Relaxed structures: HfB2

In HfB2, one Hf atom in 8 was replaced by Ti, Nb or W. All runs used one cell of 24 atoms, in which the atoms and the lattice relaxed.

HfB2 (P6/mmm), relaxed in LDA (our DFT code):
{"group": "P6/mmm", "cell": {"a": 3.103, "c": 3.424}, "sites": [["B", "2d", "1/3", "2/3", 0.5], ["Hf", "1a", 0, 0, 0]]}

Ti substituting for Hf in HfB2 (P6/mmm), 1 in 8, relaxed in r2SCAN (our DFT code):
{"group": "P6/mmm", "cell": {"a": 6.247, "c": 6.91}, "sites": [["B", "4h", "1/3", "2/3", 0.2486], ["B", "12o", 0.1655, 0.3311, 0.2471], ["Hf", "1b", 0, 0, 0.5], ["Hf", "3f", 0, 0.5, 0], ["Hf", "3g", 0, 0.5, 0.5], ["Ti", "1a", 0, 0, 0]]}

Ti substituting for Hf in HfB2 (P6/mmm), 1 in 8, relaxed in PBEsol (Quantum ESPRESSO):
{"group": "P6/mmm", "cell": {"a": 6.231, "c": 6.858}, "sites": [["B", "4h", "1/3", "2/3", 0.2486], ["B", "12o", 0.1655, 0.3311, 0.2469], ["Hf", "1b", 0, 0, 0.5], ["Hf", "3f", 0, 0.5, 0], ["Hf", "3g", 0, 0.5, 0.5], ["Ti", "1a", 0, 0, 0]]}

Ti substituting for Hf in HfB2 (P6/mmm), 1 in 8, relaxed in LDA (our DFT code):
{"group": "P6/mmm", "cell": {"a": 6.181, "c": 6.795}, "sites": [["B", "4h", "1/3", "2/3", 0.2486], ["B", "12o", 0.1655, 0.331, 0.2468], ["Hf", "1b", 0, 0, 0.5], ["Hf", "3f", 0, 0.5, 0], ["Hf", "3g", 0, 0.5, 0.5], ["Ti", "1a", 0, 0, 0]]}

Ti substituting for Hf in HfB2 (P6/mmm), 1 in 8, relaxed in r2SCAN+SOC (our DFT code):
{"group": "P6/mmm", "cell": {"a": 6.245, "c": 6.904}, "sites": [["B", "4h", "1/3", "2/3", 0.2486], ["B", "12o", 0.1655, 0.3311, 0.2471], ["Hf", "1b", 0, 0, 0.5], ["Hf", "3f", 0, 0.5, 0], ["Hf", "3g", 0, 0.5, 0.5], ["Ti", "1a", 0, 0, 0]]}

Ti substituting for Hf in HfB2 (P6/mmm), 1 in 8, relaxed in TM (VASP):
{"group": "P6/mmm", "cell": {"a": 6.229, "c": 6.847}, "sites": [["B", "4h", "1/3", "2/3", 0.2487], ["B", "12o", 0.1656, 0.3312, 0.2472], ["Hf", "1b", 0, 0, 0.5], ["Hf", "3f", 0, 0.5, 0], ["Hf", "3g", 0, 0.5, 0.5], ["Ti", "1a", 0, 0, 0]]}

Ti substituting for Hf in HfB2 (P6/mmm), 1 in 8, relaxed in HSE06 (our DFT code):
{"group": "P6/mmm", "cell": {"a": 6.243, "c": 6.897}, "sites": [["B", "4h", "1/3", "2/3", 0.2485], ["B", "12o", 0.1654, 0.3309, 0.2468], ["Hf", "1b", 0, 0, 0.5], ["Hf", "3f", 0, 0.5, 0], ["Hf", "3g", 0, 0.5, 0.5], ["Ti", "1a", 0, 0, 0]]}

Nb substituting for Hf in HfB2 (P6/mmm), 1 in 8, relaxed in r2SCAN (our DFT code):
{"group": "P6/mmm", "cell": {"a": 6.263, "c": 6.917}, "sites": [["B", "4h", "1/3", "2/3", 0.2484], ["B", "12o", 0.1662, 0.3325, 0.2492], ["Hf", "1b", 0, 0, 0.5], ["Hf", "3f", 0, 0.5, 0], ["Hf", "3g", 0, 0.5, 0.5], ["Nb", "1a", 0, 0, 0]]}

Nb substituting for Hf in HfB2 (P6/mmm), 1 in 8, relaxed in PBEsol (Quantum ESPRESSO):
{"group": "P6/mmm", "cell": {"a": 6.248, "c": 6.861}, "sites": [["B", "4h", "1/3", "2/3", 0.2484], ["B", "12o", 0.1662, 0.3324, 0.249], ["Hf", "1b", 0, 0, 0.5], ["Hf", "3f", 0, 0.5, 0], ["Hf", "3g", 0, 0.5, 0.5], ["Nb", "1a", 0, 0, 0]]}

Nb substituting for Hf in HfB2 (P6/mmm), 1 in 8, relaxed in LDA (our DFT code):
{"group": "P6/mmm", "cell": {"a": 6.199, "c": 6.802}, "sites": [["B", "4h", "1/3", "2/3", 0.2486], ["B", "12o", 0.1663, 0.3325, 0.249], ["Hf", "1b", 0, 0, 0.5], ["Hf", "3f", 0, 0.5, 0], ["Hf", "3g", 0, 0.5, 0.5], ["Nb", "1a", 0, 0, 0]]}

Nb substituting for Hf in HfB2 (P6/mmm), 1 in 8, relaxed in r2SCAN+SOC (our DFT code):
{"group": "P6/mmm", "cell": {"a": 6.262, "c": 6.909}, "sites": [["B", "4h", "1/3", "2/3", 0.2484], ["B", "12o", 0.1663, 0.3325, 0.2493], ["Hf", "1b", 0, 0, 0.5], ["Hf", "3f", 0, 0.5, 0], ["Hf", "3g", 0, 0.5, 0.5], ["Nb", "1a", 0, 0, 0]]}

Nb substituting for Hf in HfB2 (P6/mmm), 1 in 8, relaxed in TM (VASP):
{"group": "P6/mmm", "cell": {"a": 6.245, "c": 6.852}, "sites": [["B", "4h", "1/3", "2/3", 0.2485], ["B", "12o", 0.1663, 0.3325, 0.2492], ["Hf", "1b", 0, 0, 0.5], ["Hf", "3f", 0, 0.5, 0], ["Hf", "3g", 0, 0.5, 0.5], ["Nb", "1a", 0, 0, 0]]}

Nb substituting for Hf in HfB2 (P6/mmm), 1 in 8, relaxed in HSE06 (our DFT code):
{"group": "P6/mmm", "cell": {"a": 6.258, "c": 6.907}, "sites": [["B", "4h", "1/3", "2/3", 0.2482], ["B", "12o", 0.1661, 0.3322, 0.249], ["Hf", "1b", 0, 0, 0.5], ["Hf", "3f", 0, 0.5, 0], ["Hf", "3g", 0, 0.5, 0.5], ["Nb", "1a", 0, 0, 0]]}

W substituting for Hf in HfB2 (P6/mmm), 1 in 8, relaxed in r2SCAN (our DFT code):
{"group": "P6/mmm", "cell": {"a": 6.242, "c": 6.901}, "sites": [["B", "4h", "1/3", "2/3", 0.2465], ["B", "12o", 0.1657, 0.3315, 0.2482], ["Hf", "1b", 0, 0, 0.5], ["Hf", "3f", 0, 0.5, 0], ["Hf", "3g", 0, 0.5, 0.5], ["W", "1a", 0, 0, 0]]}

W substituting for Hf in HfB2 (P6/mmm), 1 in 8, relaxed in PBEsol (Quantum ESPRESSO):
{"group": "P6/mmm", "cell": {"a": 6.229, "c": 6.847}, "sites": [["B", "4h", "1/3", "2/3", 0.2467], ["B", "12o", 0.1658, 0.3316, 0.2481], ["Hf", "1b", 0, 0, 0.5], ["Hf", "3f", 0, 0.5, 0], ["Hf", "3g", 0, 0.5, 0.5], ["W", "1a", 0, 0, 0]]}

W substituting for Hf in HfB2 (P6/mmm), 1 in 8, relaxed in LDA (our DFT code):
{"group": "P6/mmm", "cell": {"a": 6.183, "c": 6.781}, "sites": [["B", "4h", "1/3", "2/3", 0.2468], ["B", "12o", 0.1658, 0.3317, 0.248], ["Hf", "1b", 0, 0, 0.5], ["Hf", "3f", 0, 0.5, 0], ["Hf", "3g", 0, 0.5, 0.5], ["W", "1a", 0, 0, 0]]}

W substituting for Hf in HfB2 (P6/mmm), 1 in 8, relaxed in r2SCAN+SOC (our DFT code):
{"group": "P6/mmm", "cell": {"a": 6.24, "c": 6.896}, "sites": [["B", "4h", "1/3", "2/3", 0.2465], ["B", "12o", 0.1658, 0.3315, 0.2483], ["Hf", "1b", 0, 0, 0.5], ["Hf", "3f", 0, 0.5, 0], ["Hf", "3g", 0, 0.5, 0.5], ["W", "1a", 0, 0, 0]]}

W substituting for Hf in HfB2 (P6/mmm), 1 in 8, relaxed in TM (VASP):
{"group": "P6/mmm", "cell": {"a": 6.226, "c": 6.837}, "sites": [["B", "4h", "1/3", "2/3", 0.2467], ["B", "12o", 0.1659, 0.3317, 0.2483], ["Hf", "1b", 0, 0, 0.5], ["Hf", "3f", 0, 0.5, 0], ["Hf", "3g", 0, 0.5, 0.5], ["W", "1a", 0, 0, 0]]}

W substituting for Hf in HfB2 (P6/mmm), 1 in 8, relaxed in HSE06 (our DFT code):
{"group": "P6/mmm", "cell": {"a": 6.239, "c": 6.892}, "sites": [["B", "4h", "1/3", "2/3", 0.2463], ["B", "12o", 0.1656, 0.3312, 0.2482], ["Hf", "1b", 0, 0, 0.5], ["Hf", "3f", 0, 0.5, 0], ["Hf", "3g", 0, 0.5, 0.5], ["W", "1a", 0, 0, 0]]}
